Sr2LuNi3O7 (Pmm2)

The starting structure is that of Ba2LuCu3O7 (Pmmm), with Cu replaced by Ni, and Ba replaced by Sr. With the Lu_3 pseudopotential, Lu's bonds to O and F come out up to about 1% shorter than in all-electron runs with the same functional, and volumes up to 4% smaller.

VASP relaxed the atoms and the lattice in PBE+U, with PBE PAW potentials (O, Ni_pv, Sr_sv, Lu_3), a 520 eV cutoff, Gaussian smearing of 0.05 eV, U = 6.2 eV on Ni d and 6×6×2 k-points along the computed cell's own vectors. r2SCAN was run once at that geometry, with no U, from the same starting spins. The spins are collinear and spin–orbit coupling is left out, so no moment has an orbital part. An atom's moment is the part within a sphere round it, so the atoms' moments needn't add up to the cell's. In a test, such moments on V to Ni lay typically 0.2 to 0.4 μB from measured ordered moments. In a test, a search of spin orders like the one below ended with antiparallel spins for three in four known antiferromagnets, and with parallel ones for seven in eight ferromagnets.

Computing times, on virtual CPUs of a shared Intel Xeon server
Method | k-points | Work | Runs | Total CPU time
PBE+U (VASP) | 6×6×2 | 1 cell of 13 atoms, relaxed | 53 | 39 h
r2SCAN (VASP) | 6×6×2 | 1 cell of 13 atoms, fixed geometry | 1 | 89 min
A total includes any relaxation, mostly from another method's geometry, and further runs for band edges, spin states, other properties or references, whose cells and meshes can differ.

In a metal, r2SCAN tends to overstate moments. The PBE+U formation energy is against the pure elements, each relaxed by the same method but with no U on Ni. It includes the fitted corrections of Wang et al. (2021) that the Materials Project uses: −0.687 eV for each O and −2.541 eV for each Ni. In a test on known compounds, such values lay typically 0.05 eV per atom from measured enthalpies, and over 0.18 in one case of ten. It doesn't show whether the crystal is stable against other compounds.

The crystal is orthorhombic, Pmm2 (No. 25), with a = 3.884 Å, b = 11.310 Å, c = 3.779 Å. These and the sites are of the conventional cell, and the computed one has 13 atoms.

Element | Site | Position | Spin moment in PBE+U (μB) | Spin moment in r2SCAN (μB)
O | 1b | 0, 1/2, 0.1339 | −0.05 | −0.04
O | 2g | 0, 0.1234, 0.9924 | −0.01 | 0.05
O | 2h | 1/2, 0.1211, 0.4892 | −0.01 | 0.06
O | 2h | 1/2, 0.3355, 0.9639 | 0.03 | 0.11
Ni | 2h | 1/2, 0.1572, 0.9896 | 1.66 | 1.44
Ni | 1d | 1/2, 1/2, 0.0328 | 1.59 | 0.81
Sr | 2g | 0, 0.3112, 0.4906 | 0.00 | 0.00
Lu | 1a | 0, 0, 0.4904 | 0.01 | 0.00

Property | Method and value
Net spin moment of the 13-atom cell | PBE+U gives 5.00 μB, r2SCAN gives 4.19 μB
Formation energy | PBE+U gives −2.254 eV/atom
Volume | PBE+U gives 12.77 Å³ per atom

In PBE+U the state given has parallel spins, and no gap or one of under 0.1 eV. Its spins started with sizes of 3 μB on Ni. The crystal was first relaxed from a start with parallel spins, and two other patterns of signs were then tried at that geometry. The first state was taken further. The nearest other had antiparallel spins that cancel, and lay 6 meV per atom of Ni above it. So small a difference leaves the true order open. While the symmetry was kept, the lowest of these states had partly filled d levels and no gap. So it was relaxed again with no symmetry, which lets the d orbitals fill otherwise. That lowered it by 46 meV per atom, and gave the structure and values here. The orders weren't compared again. Any distortions of under 0.02 Å were then averaged out. The crystal started in the space group Pmmm and ended in Pmm2. That change may belong to this one state at 0 K, and need not be seen in a sample. r2SCAN reached another spin state than PBE+U did.